Relaxed structures: ScNbGe2

Biaxial strain was applied to ScNbGe2 in the (100) plane. Positive strain is tensile. Indices refer to the conventional cell of the ordered crystal (Pmn21). The atoms and the rest of the lattice relaxed, so that the only stress is the imposed one.

ScNbGe2 (Pmn21), -0.75% biaxial strain in the (100) plane, relaxed in PBE (GPAW):
{"group": "Pmn2_1", "cell": {"a": 3.826, "b": 7.015, "c": 5.252}, "sites": [["Ge", "2a", 0, 0.2102, 0.8441], ["Ge", "2a", 0, 0.6991, 0.6582], ["Nb", "2a", 0, 0.5664, 0.1301], ["Sc", "2a", 0, 0.0746, 0.3676]]}

ScNbGe2 (Pmn21), +0.75% biaxial strain in the (100) plane, relaxed in PBE (GPAW):
{"group": "Pmn2_1", "cell": {"a": 3.777, "b": 7.121, "c": 5.331}, "sites": [["Ge", "2a", 0, 0.2102, 0.8441], ["Ge", "2a", 0, 0.6975, 0.6584], ["Nb", "2a", 0, 0.5669, 0.1277], ["Sc", "2a", 0, 0.0758, 0.3698]]}

ScNbGe2 (Pmn21), +1.5% biaxial strain in the (100) plane, relaxed in PBE (GPAW):
{"group": "Pmn2_1", "cell": {"a": 3.753, "b": 7.174, "c": 5.371}, "sites": [["Ge", "2a", 0, 0.2104, 0.844], ["Ge", "2a", 0, 0.6968, 0.6586], ["Nb", "2a", 0, 0.5671, 0.1265], ["Sc", "2a", 0, 0.0763, 0.3709]]}

ScNbGe2 (Pmn21), +1.5% biaxial strain in the (100) plane, other dimensions held, relaxed in PBE (GPAW):
{"group": "Pmn2_1", "cell": {"a": 3.801, "b": 7.174, "c": 5.371}, "sites": [["Ge", "2a", 0, 0.2109, 0.8439], ["Ge", "2a", 0, 0.6966, 0.6589], ["Nb", "2a", 0, 0.5666, 0.1277], ["Sc", "2a", 0, 0.0761, 0.3695]]}
